Relaxed structures: SrMnNiGe2

One point defect at a time was put into SrMnNiGe2: Mn vacancy; Ni vacancy; Sr interstitial. The perfect cell has 25 atoms. Its lattice was held, and the atoms relaxed.

SrMnNiGe2 (I-4m2), spin-polarized, relaxed in r2SCAN:
{"group": "I-4m2", "cell": {"a": 4.208, "c": 10.601}, "sites": [["Ge", "4e", 0, 0, 0.3688], ["Mn", "2c", 0, 0.5, 0.25], ["Ni", "2d", 0, 0.5, 0.75], ["Sr", "2a", 0, 0, 0]]}

A neutral Mn vacancy in SrMnNiGe2 (I-4m2), 25-atom cell, spin-polarized, relaxed in r2SCAN:
{"group": "I-4", "cell": {"a": 9.41, "c": 10.601}, "sites": [["Ge", "4e", 0, 0, 0.3704], ["Ge", "8g", 0.0881, 0.6786, 0.8415], ["Ge", "8g", 0.0954, 0.6977, 0.1302], ["Mn", "8g", 0.1029, 0.2003, 0.2515], ["Ni", "2c", 0, 0.5, 0.25], ["Ni", "8g", 0.1055, 0.1932, 0.7498], ["Sr", "2a", 0, 0, 0], ["Sr", "8g", 0.1009, 0.6981, 0.5032]]}

A neutral Mn vacancy in SrMnNiGe2 (I-4m2), 25-atom cell, spin-polarized, relaxed in PBEsol:
{"group": "I-4", "cell": {"a": 9.225, "c": 10.484}, "sites": [["Ge", "4e", 0, 0, 0.368], ["Ge", "8g", 0.0915, 0.685, 0.8419], ["Ge", "8g", 0.0951, 0.6971, 0.1323], ["Mn", "8g", 0.1032, 0.2003, 0.2525], ["Ni", "2c", 0, 0.5, 0.25], ["Ni", "8g", 0.1066, 0.1896, 0.75], ["Sr", "2a", 0, 0, 0], ["Sr", "8g", 0.101, 0.6976, 0.5033]]}

A neutral Ni vacancy in SrMnNiGe2 (I-4m2), 25-atom cell, spin-polarized, relaxed in r2SCAN:
{"group": "I-4", "cell": {"a": 9.41, "c": 10.601}, "sites": [["Ge", "4e", 0, 0, 0.1284], ["Ge", "8g", 0.1001, 0.6985, 0.3727], ["Ge", "8g", 0.1036, 0.7095, 0.6335], ["Mn", "2c", 0, 0.5, 0.25], ["Mn", "8g", 0.1045, 0.1951, 0.7509], ["Ni", "8g", 0.0956, 0.2031, 0.2493], ["Sr", "2b", 0, 0, 0.5], ["Sr", "8g", 0.0978, 0.6964, 0.9939]]}

A neutral Ni vacancy in SrMnNiGe2 (I-4m2), 25-atom cell, spin-polarized, relaxed in PBEsol:
{"group": "I-4", "cell": {"a": 9.225, "c": 10.484}, "sites": [["Ge", "4e", 0, 0, 0.1288], ["Ge", "8g", 0.0962, 0.6958, 0.6483], ["Ge", "8g", 0.0967, 0.6974, 0.3707], ["Mn", "2c", 0, 0.5, 0.25], ["Mn", "8g", 0.1068, 0.1898, 0.7504], ["Ni", "8g", 0.1004, 0.2009, 0.2476], ["Sr", "2b", 0, 0, 0.5], ["Sr", "8g", 0.101, 0.6982, 0.9956]]}

A neutral Sr interstitial in SrMnNiGe2 (I-4m2), 25-atom cell, spin-polarized, relaxed in r2SCAN:
26
Lattice="-6.3125 -2.1042 -5.3004 -6.3125 -2.1042 5.3004 -2.1042 6.3125 -5.3004" pbc="T T T"
Ni -8.287 1.999 -7.816
Mn -6.302 4.131 -7.796
Ge -8.485 4.045 -6.643
Sr -10.628 1.791 -5.292
Sr -6.22 1.996 -5.327
Ge -8.449 4.073 -4.08
Ge -4.155 4.189 -4.08
Ge -8.406 -0.077 -3.982
Ge -12.235 -0.164 -3.348
Ge -4.578 0.01 -3.348
Ni -6.302 4.131 -2.96
Mn -8.452 -2.216 -2.762
Mn -8.361 2.062 -2.762
Mn -3.699 2.218 -2.815
Ni -6.696 -0.199 -2.44
Ni -10.117 0.045 -2.44
Ge -10.847 -2.204 -1.98
Ge -5.966 2.05 -1.98
Ge -10.432 2.114 -1.343
Ge -2.094 2.027 -1.117
Sr -12.497 -4.049 0.009
Sr -9.002 -1.333 0.005
Sr -4.28 -0.046 -0.026
Sr -7.811 1.179 0.005
Mn -6.801 -0.268 2.485
Ni -8.526 -2.153 2.785

A neutral Sr interstitial in SrMnNiGe2 (I-4m2), 25-atom cell, spin-polarized, relaxed in PBEsol:
26
Lattice="-6.1882 -2.0627 -5.242 -6.1882 -2.0627 5.242 -2.0627 6.1882 -5.242" pbc="T T T"
Ni -8.171 2.017 -7.767
Mn -6.178 4.05 -7.681
Ge -8.304 3.98 -6.565
Sr -6.105 1.959 -5.255
Sr -10.425 1.771 -5.241
Ge -8.241 -0.075 -3.959
Ge -8.313 3.979 -3.964
Ge -4.044 4.122 -3.964
Ge -12.032 -0.134 -3.296
Ge -4.45 -0.017 -3.296
Ni -6.178 4.05 -2.898
Mn -3.603 2.136 -2.831
Mn -8.298 -2.163 -2.692
Mn -8.184 2.012 -2.692
Ni -6.586 -0.2 -2.413
Ni -9.896 0.049 -2.413
Ge -10.685 -2.138 -1.975
Ge -5.797 1.987 -1.975
Ge -10.241 2.057 -1.323
Ge -2.053 1.987 -1.166
Sr -12.246 -3.985 0.001
Sr -8.822 -1.303 -0.017
Sr -4.188 -0.047 -0.013
Sr -7.66 1.152 -0.017
Mn -6.691 -0.224 2.411
Ni -8.311 -2.168 2.717
